Crystal record: Cs4Rb2SbP (P-6m2)

This crystal was modelled from Cs4K2SbBi (P-6m2) by replacing Bi by P, then replacing K by Rb.

Method
PBEsol: plane-wave DFT (VASP), gave the structure
HSE06: hybrid DFT (VASP), relaxed for itself
PET-MAD-S 1.6: machine-learned potential, relaxed for itself

Computing times, on virtual CPUs of a shared Intel Xeon server
Method | k-points | One run
PBEsol (VASP) | 5×5×3 | 1.7 min on 1 CPU
r2SCAN (VASP) | 5×5×3 | 4.1 min on 1 CPU
r2SCAN0 (VASP) | 3×3×2 | 7.4 min on 16 CPUs
HSE06 (VASP) | 3×3×2 | 4.3 min on 16 CPUs
PET-MAD-S 1.6 | n/a | under 1 s on 1 CPU
One run is the wall time to compute the 8-atom cell from scratch, at fixed geometry with those k-points, plus any analysis of its bands, orbitals and charges, which differs between methods. Semilocal runs correct the energies, forces and stresses of r2SCAN0 (VASP) and HSE06 (VASP) for a coarse k-mesh, and a single run's time leaves them out.

Spin-orbit coupling is left out of the properties listed below, though the crystal holds Sb. The formation energy's elemental references include orthorhombic P. The HSE06 k-mesh is coarse, which can put its gap about 0.1 eV off.

Structure
data_Cs4Rb2SbP
_symmetry_space_group_name_H-M 'P-6m2'
_symmetry_Int_Tables_number 187
_cell_length_a 6.149
_cell_length_b 6.149
_cell_length_c 11.352
_cell_angle_alpha 90
_cell_angle_beta 90
_cell_angle_gamma 120
loop_
_atom_site_label
_atom_site_fract_x
_atom_site_fract_y
_atom_site_fract_z
Rb1 0.3333 0.6667 0
Rb2 0.3333 0.6667 0.5
Sb1 0 0 0.5
Cs1 0.6667 0.3333 0.325
Cs2 0 0 0.1618
P1 0.6667 0.3333 0

Properties
Property | Method and value
Band gap (eV) | PBEsol gives 0.05, HSE06 gives 0.52
Formation energy (eV/atom) | PBEsol gives −0.285, HSE06 gives −0.281, PET-MAD-S 1.6 gives −0.406
Volume per atom (Å³) | PBEsol gives 46.47, HSE06 gives 49.29, PET-MAD-S 1.6 gives 48.86
Bulk modulus (GPa) | PBEsol gives 11, PET-MAD-S 1.6 gives 11
Harmonic-mean electron mass (m_e) | HSE06 gives 0.192

PBEsol+D3(BJ) in the program GPAW disagrees on the volume per atom, giving 42.89 Å³.

Stability
At 0 K, PBEsol finds no imaginary vibration at the zone centre, though N12 in the program VASP finds a vibration that is very soft or unstable.